Relaxed structures: CdHgTe2

In CdHgTe2, every Hg atom was replaced by Mg or Zn. Each began in the structure of CdHgTe2, and the atoms and the lattice relaxed within its symmetry.

CdHgTe2 (P3m1), relaxed in PBEsol (Quantum ESPRESSO):
{"group": "P3m1", "cell": {"a": 4.603, "c": 7.543}, "sites": [["Cd", "1b", "1/3", "2/3", 0.4995], ["Hg", "1a", 0, 0, 0.0005], ["Te", "1a", 0, 0, 0.3758], ["Te", "1b", "1/3", "2/3", 0.8741]]}
